Crystal record: Ta5WCN5 (P3m1)

Ta5WCN5 was modelled from Ta5VCN5 (P3m1; itself made from TaN by substitution) by replacing V by W.

How was it computed?
We optimised the atoms and lattice with plane-wave r2SCAN, keeping the symmetry. For comparison we relaxed it with PBEsol.

Computing times, on virtual CPUs of a shared AMD EPYC server
Method | k-points | One run
r2SCAN | 12×12×2 | 60 s on 1 CPU
PBEsol | 12×12×2 | 38 s on 1 CPU
r2SCAN+SOC | 12×12×2 | 2.6 min on 6 CPUs
HSE06 | 11×11×2 | 78 s on 4 CPUs
One run is the wall time to compute the 12-atom cell from scratch, at fixed geometry with those k-points, plus any analysis of its bands, orbitals and charges, which differs between methods.

The formation energy's elemental references include diamond-cubic C. The resistivity is only the part that phonons cause in a perfect, ordered crystal, by the Boltzmann equation with harmonic phonons and no thermal expansion. In tests, half of 74 compounds measured 1.1 to 2 times r2SCAN's value, or 1.2 to 2.1 times PBEsol's, in part from their defects. A quarter measured more, carbides often several times as much, and a few about a third less than was computed. Spin-orbit coupling is left out, and can matter with Ta or W: in tests with Ta, W, Re, Ir and Pt, leaving it out put the resistivity 4 to 36% low. The mean over directions is the inverse of the mean conductivity, and is near a polycrystal's value.

What does the calculation predict?
Property | r2SCAN | PBEsol
Formation energy (eV/atom) | −0.995 | −1.007
Volume per atom (Å³) | 10.78 | 10.63
Resistivity from phonons at 300 K (mean over directions), in μΩ cm | 55.8 | 41.7
Bulk modulus (GPa) | n/a | 358

It has no band gap in r2SCAN, and the states at the Fermi level are mainly Ta d and W d. It has none in HSE06 either. The machine-learned potential SevenNet-0 disagrees on the formation energy, giving −0.714 eV/atom.

What is known of its stability?
At 0 K, r2SCAN finds no imaginary vibration in a supercell of 600 atoms, though the machine-learned potential SevenNet-0 finds a vibration that is very soft or unstable.

Where are the atoms?
The crystal is trigonal, P3m1 (No. 156), with a = 2.944 Å, c = 17.227 Å. Its sites are C 1a (0, 0, 0.5004); N 1a (0, 0, 0.9972), 1a (0, 0, 0.1638), 1a (0, 0, 0.3300), 1a (0, 0, 0.6716), 1a (0, 0, 0.8370); W 1b (1/3, 2/3, 0.9167); Ta 1b (1/3, 2/3, 0.0821), 1b (1/3, 2/3, 0.2494), 1b (1/3, 2/3, 0.4179), 1b (1/3, 2/3, 0.5825), 1b (1/3, 2/3, 0.7513).